Relaxed structures: Sn3Si7

In Sn3Si7, every Sn atom was replaced by C, Ge or Pb. Each began in the structure of Sn3Si7, and the atoms and the lattice relaxed within its symmetry.

C3Si7 (R3m), relaxed in r2SCAN:
{"group": "R3m", "cell": {"a": 3.306, "c": 43.118}, "sites": [["C", "3a", 0, 0, 0.0979], ["C", "3a", 0, 0, 0.5453], ["C", "3a", 0, 0, 0.7074], ["Si", "3a", 0, 0, 0.1419], ["Si", "3a", 0, 0, 0.306], ["Si", "3a", 0, 0, 0.3605], ["Si", "3a", 0, 0, 0.5013], ["Si", "3a", 0, 0, 0.7513], ["Si", "3a", 0, 0, 0.892], ["Si", "3a", 0, 0, 0.9464]]}

C3Si7 (R3m), relaxed in PBEsol:
{"group": "R3m", "cell": {"a": 3.189, "c": 44.507}, "sites": [["C", "3a", 0, 0, 0.0976], ["C", "3a", 0, 0, 0.5449], ["C", "3a", 0, 0, 0.7084], ["Si", "3a", 0, 0, 0.1399], ["Si", "3a", 0, 0, 0.3086], ["Si", "3a", 0, 0, 0.3617], ["Si", "3a", 0, 0, 0.5025], ["Si", "3a", 0, 0, 0.751], ["Si", "3a", 0, 0, 0.8914], ["Si", "3a", 0, 0, 0.9441]]}

Ge3Si7 (R3m), relaxed in r2SCAN:
{"group": "R3m", "cell": {"a": 3.892, "c": 47.653}, "sites": [["Ge", "3a", 0, 0, 0.3006], ["Ge", "3a", 0, 0, 0.4496], ["Ge", "3a", 0, 0, 0.8999], ["Si", "3a", 0, 0, 0.0498], ["Si", "3a", 0, 0, 0.0992], ["Si", "3a", 0, 0, 0.2502], ["Si", "3a", 0, 0, 0.5001], ["Si", "3a", 0, 0, 0.651], ["Si", "3a", 0, 0, 0.7003], ["Si", "3a", 0, 0, 0.8494]]}

Ge3Si7 (R3m), relaxed in PBEsol:
{"group": "R3m", "cell": {"a": 3.887, "c": 47.587}, "sites": [["Ge", "3a", 0, 0, 0.3006], ["Ge", "3a", 0, 0, 0.4496], ["Ge", "3a", 0, 0, 0.8999], ["Si", "3a", 0, 0, 0.0498], ["Si", "3a", 0, 0, 0.0991], ["Si", "3a", 0, 0, 0.2502], ["Si", "3a", 0, 0, 0.5001], ["Si", "3a", 0, 0, 0.651], ["Si", "3a", 0, 0, 0.7004], ["Si", "3a", 0, 0, 0.8493]]}

Pb3Si7 (R3m), relaxed in PBEsol:
{"group": "R3m", "cell": {"a": 4.14, "c": 51.185}, "sites": [["Pb", "3a", 0, 0, 0.1017], ["Pb", "3a", 0, 0, 0.5522], ["Pb", "3a", 0, 0, 0.6967], ["Si", "3a", 0, 0, 0.154], ["Si", "3a", 0, 0, 0.2975], ["Si", "3a", 0, 0, 0.3432], ["Si", "3a", 0, 0, 0.5], ["Si", "3a", 0, 0, 0.7483], ["Si", "3a", 0, 0, 0.9054], ["Si", "3a", 0, 0, 0.9511]]}

Ge3Si7 (R3m), held on the lattice of Sn3Si7, relaxed in r2SCAN:
{"group": "R3m", "cell": {"a": 4.09, "c": 50.277}, "sites": [["Ge", "3a", 0, 0, 0.1], ["Ge", "3a", 0, 0, 0.5506], ["Ge", "3a", 0, 0, 0.6992], ["Si", "3a", 0, 0, 0.1507], ["Si", "3a", 0, 0, 0.2997], ["Si", "3a", 0, 0, 0.3488], ["Si", "3a", 0, 0, 0.5], ["Si", "3a", 0, 0, 0.7497], ["Si", "3a", 0, 0, 0.901], ["Si", "3a", 0, 0, 0.9502]]}

Ge3Si7 (R3m), held on the lattice of Sn3Si7, relaxed in PBEsol:
{"group": "R3m", "cell": {"a": 4.076, "c": 50.132}, "sites": [["Ge", "3a", 0, 0, 0.1001], ["Ge", "3a", 0, 0, 0.5506], ["Ge", "3a", 0, 0, 0.6992], ["Si", "3a", 0, 0, 0.1507], ["Si", "3a", 0, 0, 0.2997], ["Si", "3a", 0, 0, 0.3488], ["Si", "3a", 0, 0, 0.5001], ["Si", "3a", 0, 0, 0.7497], ["Si", "3a", 0, 0, 0.9011], ["Si", "3a", 0, 0, 0.9502]]}
